Relaxed structures: CuInW2O8

In CuInW2O8, a fraction x of the In atoms was replaced by Al. Every composition used one cell of 24 atoms with 2 of these sites, and the atoms and the lattice relaxed.

CuInW2O8 (C2/c), relaxed in r2SCAN+D3(BJ)-ATM:
{"group": "C2/c", "cell": {"a": 9.559, "b": 11.624, "c": 4.965, "beta": 91.41}, "sites": [["Cu", "4e", 0, 0.1566, 0.75], ["In", "4e", 0, 0.3385, 0.25], ["O", "8f", 0.1185, 0.1881, 0.096], ["O", "8f", 0.129, 0.317, 0.6024], ["O", "8f", 0.1414, 0.0505, 0.5577], ["O", "8f", 0.1452, 0.4478, 0.061], ["W", "8f", 0.241, 0.0884, 0.2482]]}

CuInW2O8 (C2/c), relaxed in HSEsol:
{"group": "C2/c", "cell": {"a": 9.573, "b": 11.64, "c": 4.925, "beta": 91.21}, "sites": [["Cu", "4e", 0, 0.1476, 0.75], ["In", "4e", 0, 0.3359, 0.25], ["O", "8f", 0.1215, 0.1882, 0.1024], ["O", "8f", 0.1282, 0.3205, 0.6021], ["O", "8f", 0.1451, 0.0479, 0.5524], ["O", "8f", 0.1452, 0.4464, 0.0664], ["W", "8f", 0.2433, 0.0885, 0.2445]]}

Cu2AlInW4O16 (C2), relaxed in HSE06:
{"group": "C2", "cell": {"a": 9.496, "b": 11.631, "c": 4.911, "beta": 90.83}, "sites": [["Al", "2b", 0, 0.6695, 0.5], ["Cu", "2a", 0, 0.8606, 0], ["Cu", "2b", 0, 0.1378, 0.5], ["In", "2a", 0, 0.3277, 0], ["O", "4c", 0.1148, 0.676, 0.8131], ["O", "4c", 0.1151, 0.8034, 0.362], ["O", "4c", 0.1276, 0.5667, 0.3208], ["O", "4c", 0.1277, 0.3227, 0.3614], ["O", "4c", 0.1358, 0.1893, 0.8667], ["O", "4c", 0.1453, 0.4427, 0.8287], ["O", "4c", 0.1505, 0.0463, 0.2986], ["O", "4c", 0.1514, 0.9567, 0.7949], ["W", "4c", 0.2362, 0.5904, 0.0062], ["W", "4c", 0.2381, 0.9081, 0.4832]]}

Cu2AlInW4O16 (C2), relaxed in r2SCAN:
{"group": "C2", "cell": {"a": 9.384, "b": 11.509, "c": 4.915, "beta": 90.9}, "sites": [["Al", "2b", 0, 0.6682, 0.5], ["Cu", "2a", 0, 0.8428, 0], ["Cu", "2b", 0, 0.1534, 0.5], ["In", "2a", 0, 0.3308, 0], ["O", "4c", 0.1128, 0.8036, 0.3556], ["O", "4c", 0.1156, 0.6796, 0.8166], ["O", "4c", 0.1278, 0.3185, 0.3608], ["O", "4c", 0.1288, 0.1886, 0.8519], ["O", "4c", 0.1293, 0.5641, 0.3222], ["O", "4c", 0.1446, 0.0502, 0.3052], ["O", "4c", 0.1451, 0.953, 0.8045], ["O", "4c", 0.1457, 0.4446, 0.8248], ["W", "4c", 0.2365, 0.91, 0.4892], ["W", "4c", 0.2416, 0.5901, 0.0042]]}

Cu2AlInW4O16 (C2), relaxed in r2SCAN+D3(BJ)-ATM:
{"group": "C2", "cell": {"a": 9.359, "b": 11.473, "c": 4.91, "beta": 90.87}, "sites": [["Al", "2b", 0, 0.6681, 0.5], ["Cu", "2a", 0, 0.8417, 0], ["Cu", "2b", 0, 0.1548, 0.5], ["In", "2a", 0, 0.3311, 0], ["O", "4c", 0.1129, 0.8033, 0.3557], ["O", "4c", 0.1155, 0.68, 0.8171], ["O", "4c", 0.1277, 0.3179, 0.3605], ["O", "4c", 0.1284, 0.189, 0.8509], ["O", "4c", 0.1295, 0.5635, 0.3227], ["O", "4c", 0.1439, 0.0505, 0.3059], ["O", "4c", 0.1444, 0.9527, 0.8059], ["O", "4c", 0.1456, 0.4449, 0.8242], ["W", "4c", 0.2365, 0.9102, 0.49], ["W", "4c", 0.2421, 0.5901, 0.004]]}

Cu2AlInW4O16 (C2), relaxed in HSEsol:
{"group": "C2", "cell": {"a": 9.377, "b": 11.472, "c": 4.874, "beta": 90.84}, "sites": [["Al", "2b", 0, 0.669, 0.5], ["Cu", "2a", 0, 0.853, 0], ["Cu", "2b", 0, 0.1461, 0.5], ["In", "2a", 0, 0.3292, 0], ["O", "4c", 0.1145, 0.8028, 0.3604], ["O", "4c", 0.1146, 0.6773, 0.8161], ["O", "4c", 0.1273, 0.3207, 0.361], ["O", "4c", 0.1294, 0.564, 0.3238], ["O", "4c", 0.1327, 0.1898, 0.859], ["O", "4c", 0.1455, 0.4437, 0.8276], ["O", "4c", 0.1477, 0.0481, 0.3008], ["O", "4c", 0.1484, 0.9554, 0.7999], ["W", "4c", 0.2376, 0.9092, 0.4861], ["W", "4c", 0.2391, 0.5904, 0.0061]]}

CuAlW2O8 (C2/c), relaxed in HSE06:
{"group": "C2/c", "cell": {"a": 9.152, "b": 11.354, "c": 4.884, "beta": 90.52}, "sites": [["Al", "4e", 0, 0.3286, 0.25], ["Cu", "4e", 0, 0.1507, 0.75], ["O", "8f", 0.1136, 0.3233, 0.5738], ["O", "8f", 0.1249, 0.199, 0.1237], ["O", "8f", 0.1318, 0.4351, 0.0841], ["O", "8f", 0.1491, 0.0443, 0.5474], ["W", "8f", 0.2457, 0.4081, 0.7603]]}

CuAlW2O8 (C2/c), relaxed in r2SCAN:
{"group": "C2/c", "cell": {"a": 9.089, "b": 11.256, "c": 4.889, "beta": 90.34}, "sites": [["Al", "4e", 0, 0.3284, 0.25], ["Cu", "4e", 0, 0.1611, 0.75], ["O", "8f", 0.1141, 0.3199, 0.5744], ["O", "8f", 0.1217, 0.1983, 0.1155], ["O", "8f", 0.1317, 0.4362, 0.0839], ["O", "8f", 0.1445, 0.0479, 0.5566], ["W", "8f", 0.2478, 0.4094, 0.7572]]}

CuAlW2O8 (C2/c), relaxed in HSEsol:
{"group": "C2/c", "cell": {"a": 9.064, "b": 11.231, "c": 4.848, "beta": 90.43}, "sites": [["Al", "4e", 0, 0.3285, 0.25], ["Cu", "4e", 0, 0.1545, 0.75], ["O", "8f", 0.1137, 0.3222, 0.5745], ["O", "8f", 0.1237, 0.1994, 0.1201], ["O", "8f", 0.1322, 0.4364, 0.0851], ["O", "8f", 0.147, 0.0455, 0.5508], ["W", "8f", 0.2468, 0.4085, 0.7597]]}
